Relaxed structures: Ba2LaTaO6

In Ba2LaTaO6, one O atom in 18 was replaced by F or P. All runs used one cell of 30 atoms, in which the atoms and the lattice relaxed.

Ba2LaTaO6 (R-3), relaxed in r2SCAN (our DFT code):
{"group": "R-3", "cell": {"a": 6.156, "c": 14.805}, "sites": [["Ba", "6c", 0, 0, 0.2525], ["La", "3a", 0, 0, 0], ["O", "18f", 0.034, 0.457, 0.2444], ["Ta", "3b", 0, 0, 0.5]]}

Ba2LaTaO6 (R-3), relaxed in HISS (our DFT code):
{"group": "R-3", "cell": {"a": 6.128, "c": 14.751}, "sites": [["Ba", "6c", 0, 0, 0.2526], ["La", "3a", 0, 0, 0], ["O", "18f", 0.0344, 0.4573, 0.2443], ["Ta", "3b", 0, 0, 0.5]]}

F substituting for O in Ba2LaTaO6 (R-3), 1 in 18, relaxed in r2SCAN (our DFT code):
30
Lattice="-3.0406 5.3649 -0.0432 3.0572 5.3746 -0.041 -0.0051 0.1169 -14.9606" pbc="T T T"
O 0.242 2.149 -13.763
Ba 0.005 7.31 -13.785
O 1.194 4.845 -13.644
O -1.603 4.303 -13.502
Ta 0.026 3.696 -12.502
O 1.649 3.069 -11.48
Ba -3.015 5.442 -11.376
O -1.13 2.559 -11.288
O -0.203 5.246 -11.201
La 0.065 7.313 -10.044
Ba 0.019 3.8 -8.905
O 0.23 9.432 -8.932
O -1.845 6.745 -8.582
O 1.407 6.106 -8.402
Ta -2.943 5.556 -7.616
O -1.459 4.73 -6.564
F 1.838 4.124 -6.448
Ba 0.039 7.084 -6.186
O -0.3 1.399 -6.041
La -0.091 3.545 -4.96
O 0.247 5.638 -3.897
Ba 3.037 5.425 -3.7
O 1.16 8.323 -3.713
O -1.611 7.808 -3.587
Ta -0.014 7.141 -2.54
O 1.613 6.52 -1.56
O -1.195 5.964 -1.46
O -0.248 8.643 -1.252
Ba 0.007 3.514 -1.211
La 0.016 10.721 -0.092

F substituting for O in Ba2LaTaO6 (R-3), 1 in 18, relaxed in PBEsol (our DFT code):
30
Lattice="-3.0089 5.3381 -0.0498 3.0348 5.353 -0.0431 -0.0161 0.1294 -14.839" pbc="T T T"
O 0.249 2.156 -13.672
Ba -0.003 7.299 -13.685
O 1.158 4.866 -13.547
O -1.628 4.275 -13.383
Ta 0.02 3.692 -12.404
O 1.662 3.086 -11.403
Ba -2.991 5.418 -11.292
O -1.101 2.536 -11.181
O -0.22 5.237 -11.099
La 0.063 7.294 -9.964
O 0.248 9.416 -8.899
Ba 0.008 3.806 -8.844
O -1.842 6.76 -8.516
O 1.365 6.079 -8.324
Ta -2.918 5.542 -7.563
O -1.418 4.725 -6.531
F 1.839 4.087 -6.397
Ba 0.041 7.038 -6.13
O -0.319 1.381 -5.963
La -0.09 3.526 -4.931
O 0.259 5.608 -3.883
Ba 3.01 5.412 -3.67
O 1.127 8.303 -3.713
O -1.628 7.753 -3.548
Ta -0.009 7.107 -2.525
O 1.637 6.514 -1.565
O -1.159 5.907 -1.441
Ba 0.015 3.488 -1.202
O -0.253 8.601 -1.23
La 0.026 10.672 -0.101

F substituting for O in Ba2LaTaO6 (R-3), 1 in 18, relaxed in r2SCAN+D3(BJ)-ATM (our DFT code):
30
Lattice="-3.035 5.3565 -0.0439 3.0474 5.3638 -0.0407 -0.0077 0.1175 -14.9227" pbc="T T T"
Ba 0.001 7.297 -13.751
O 0.239 2.149 -13.733
O 1.184 4.844 -13.609
O -1.609 4.296 -13.465
Ta 0.022 3.689 -12.472
O 1.647 3.065 -11.455
O -1.125 2.55 -11.257
Ba -3.012 5.433 -11.346
O -0.208 5.236 -11.169
La 0.059 7.298 -10.019
Ba 0.014 3.791 -8.882
O 0.22 9.414 -8.911
O -1.848 6.738 -8.563
O 1.393 6.095 -8.376
Ta -2.941 5.547 -7.597
O -1.456 4.722 -6.549
F 1.834 4.118 -6.429
Ba 0.034 7.074 -6.173
O -0.3 1.396 -6.022
La -0.091 3.54 -4.951
O 0.246 5.629 -3.891
Ba 3.028 5.413 -3.692
O 1.154 8.312 -3.704
O -1.612 7.797 -3.577
Ta -0.016 7.128 -2.534
O 1.611 6.51 -1.557
O -1.192 5.948 -1.458
Ba 0.005 3.507 -1.214
O -0.252 8.626 -1.244
La 0.012 10.701 -0.092

F substituting for O in Ba2LaTaO6 (R-3), 1 in 18, relaxed in HSE06 (our DFT code):
30
Lattice="-3.0277 5.3537 -0.042 3.0568 5.3704 -0.0413 -0.0013 0.1154 -14.9398" pbc="T T T"
Ba 0.014 7.303 -13.769
O 0.246 2.147 -13.745
O 1.195 4.839 -13.631
O -1.598 4.295 -13.475
Ta 0.035 3.691 -12.484
O 1.661 3.069 -11.472
Ba -2.994 5.425 -11.363
O -1.112 2.555 -11.264
O -0.189 5.24 -11.186
La 0.08 7.303 -10.032
Ba 0.029 3.799 -8.905
O 0.249 9.419 -8.918
O -1.84 6.732 -8.581
O 1.41 6.091 -8.383
Ta -2.924 5.545 -7.608
O -1.432 4.732 -6.565
F 1.851 4.112 -6.418
Ba 0.054 7.057 -6.176
O -0.291 1.398 -6.038
La -0.094 3.535 -4.948
O 0.246 5.628 -3.889
Ba 3.03 5.429 -3.691
O 1.146 8.311 -3.726
O -1.622 7.787 -3.559
Ta -0.011 7.131 -2.536
O 1.623 6.519 -1.569
O -1.176 5.954 -1.445
O -0.236 8.633 -1.251
Ba 0.012 3.505 -1.201
La 0.027 10.707 -0.09

P substituting for O in Ba2LaTaO6 (R-3), 1 in 18, spin-polarized, relaxed in r2SCAN (our DFT code):
30
Lattice="-3.0095 5.3566 -0.0416 3.1261 5.4253 -0.1548 0.2693 0.2735 -15.2751" pbc="T T T"
La 3.295 5.696 -15.366
Ba 0.26 7.507 -14.2
O 0.492 2.366 -14.108
O 1.437 5.035 -13.98
O -1.372 4.464 -13.777
Ta 0.281 3.876 -12.811
O 1.917 3.248 -11.847
O -0.861 2.717 -11.625
Ba -2.741 5.596 -11.627
O 0.07 5.416 -11.534
La 0.419 7.511 -10.382
O 0.652 9.714 -9.473
Ba 0.377 3.941 -9.169
O 1.917 6.419 -8.909
O -1.388 6.946 -8.825
Ta -2.55 5.671 -7.93
O -0.971 4.819 -7.069
P 2.231 4.282 -6.403
Ba 0.37 6.859 -6.437
O 0.062 1.452 -6.274
La -0.224 3.509 -5.088
O -0.048 5.564 -3.852
O 1.174 8.124 -3.785
Ba 3.024 5.469 -3.634
O 1.244 2.479 -3.41
Ta -0.106 7.152 -2.618
O 1.494 6.471 -1.564
O -1.259 6.037 -1.356
Ba -0.066 3.551 -1.266
O -0.196 8.721 -1.35

P substituting for O in Ba2LaTaO6 (R-3), 1 in 18, spin-polarized, relaxed in PBEsol (VASP):
30
Lattice="-2.966 5.315 -0.0349 3.1126 5.4008 -0.1445 0.261 0.2509 -15.1504" pbc="T T T"
La 3.277 5.648 -15.236
Ba 0.27 7.446 -14.081
O 0.521 2.318 -13.993
O 1.407 5.008 -13.896
O -1.387 4.371 -13.651
Ta 0.292 3.833 -12.698
O 1.961 3.248 -11.765
O -0.801 2.655 -11.488
Ba -2.687 5.52 -11.526
O 0.067 5.376 -11.433
La 0.437 7.453 -10.288
O 0.715 9.63 -9.394
Ba 0.369 3.904 -9.077
O 1.852 6.309 -8.8
O -1.363 6.879 -8.769
Ta -2.528 5.622 -7.849
O -0.975 4.752 -6.942
P 2.169 4.219 -6.381
Ba 0.39 6.817 -6.38
O 0.077 1.5 -6.249
La -0.21 3.48 -5.015
O 0.052 5.538 -3.816
O 1.123 8.154 -3.776
Ba 2.987 5.425 -3.613
O 1.189 2.418 -3.369
Ta -0.086 7.107 -2.585
O 1.556 6.518 -1.551
O -1.188 5.965 -1.314
O -0.223 8.687 -1.325
Ba -0.051 3.511 -1.227

P substituting for O in Ba2LaTaO6 (R-3), 1 in 18, spin-polarized, relaxed in r2SCAN+D3(BJ)-ATM (our DFT code):
30
Lattice="-3.0045 5.346 -0.042 3.1159 5.4117 -0.1548 0.2681 0.2741 -15.2298" pbc="T T T"
La 3.283 5.683 -15.326
Ba 0.257 7.492 -14.156
O 0.489 2.364 -14.072
O 1.43 5.03 -13.937
O -1.375 4.458 -13.736
Ta 0.276 3.869 -12.775
O 1.909 3.24 -11.81
O -0.864 2.709 -11.592
Ba -2.741 5.589 -11.597
O 0.066 5.405 -11.494
La 0.411 7.495 -10.347
O 0.642 9.699 -9.452
Ba 0.375 3.93 -9.149
O 1.913 6.421 -8.873
O -1.382 6.938 -8.783
Ta -2.546 5.658 -7.901
O -0.965 4.798 -7.051
P 2.222 4.258 -6.393
Ba 0.37 6.84 -6.418
O 0.066 1.429 -6.229
La -0.228 3.501 -5.077
O -0.041 5.558 -3.853
O 1.167 8.122 -3.77
Ba 3.014 5.455 -3.637
O 1.239 2.477 -3.404
Ta -0.11 7.138 -2.613
O 1.489 6.456 -1.565
O -1.259 6.016 -1.359
Ba -0.071 3.544 -1.266
O -0.204 8.696 -1.338

P substituting for O in Ba2LaTaO6 (R-3), 1 in 18, spin-polarized, relaxed in HISS (our DFT code):
30
Lattice="-2.9967 5.3349 -0.0486 3.1214 5.4083 -0.1603 0.2664 0.2921 -15.1859" pbc="T T T"
La 3.287 5.695 -15.281
Ba 0.262 7.5 -14.126
O 0.499 2.377 -14.027
O 1.433 5.033 -13.902
O -1.36 4.463 -13.708
Ta 0.28 3.88 -12.739
O 1.905 3.264 -11.773
O -0.859 2.725 -11.568
Ba -2.733 5.587 -11.558
O 0.063 5.412 -11.473
La 0.421 7.503 -10.324
O 0.669 9.696 -9.423
Ba 0.376 3.949 -9.126
O 1.928 6.408 -8.877
O -1.381 6.937 -8.771
Ta -2.536 5.665 -7.884
O -0.96 4.832 -7.032
P 2.239 4.253 -6.382
Ba 0.391 6.827 -6.404
O 0.022 1.437 -6.232
La -0.227 3.504 -5.062
O -0.016 5.558 -3.85
O 1.175 8.108 -3.76
Ba 3.016 5.462 -3.627
O 1.246 2.466 -3.4
Ta -0.101 7.129 -2.611
O 1.483 6.445 -1.56
O -1.261 6.007 -1.378
Ba -0.057 3.538 -1.26
O -0.205 8.68 -1.347

P substituting for O in Ba2LaTaO6 (R-3), 1 in 18, spin-polarized, relaxed in HSE06 (our DFT code):
30
Lattice="-3.0062 5.3213 -0.0373 3.1374 5.3977 -0.148 0.2641 0.2571 -15.2474" pbc="T T T"
La 3.304 5.653 -15.332
Ba 0.258 7.446 -14.163
O 0.508 2.338 -14.085
O 1.442 4.998 -13.95
O -1.365 4.426 -13.755
Ta 0.284 3.838 -12.779
O 1.919 3.218 -11.818
O -0.863 2.671 -11.618
Ba -2.731 5.537 -11.596
O 0.061 5.367 -11.507
La 0.432 7.448 -10.359
O 0.693 9.634 -9.434
Ba 0.37 3.899 -9.118
O 1.942 6.369 -8.907
O -1.373 6.892 -8.797
Ta -2.538 5.622 -7.909
O -0.976 4.799 -7.027
P 2.201 4.255 -6.41
Ba 0.381 6.835 -6.428
O 0.028 1.447 -6.274
La -0.22 3.49 -5.05
O -0.027 5.541 -3.85
O 1.152 8.104 -3.781
Ba 3.036 5.432 -3.629
O 1.238 2.46 -3.395
Ta -0.098 7.109 -2.604
O 1.504 6.432 -1.567
O -1.252 5.983 -1.357
O -0.203 8.667 -1.334
Ba -0.039 3.537 -1.243
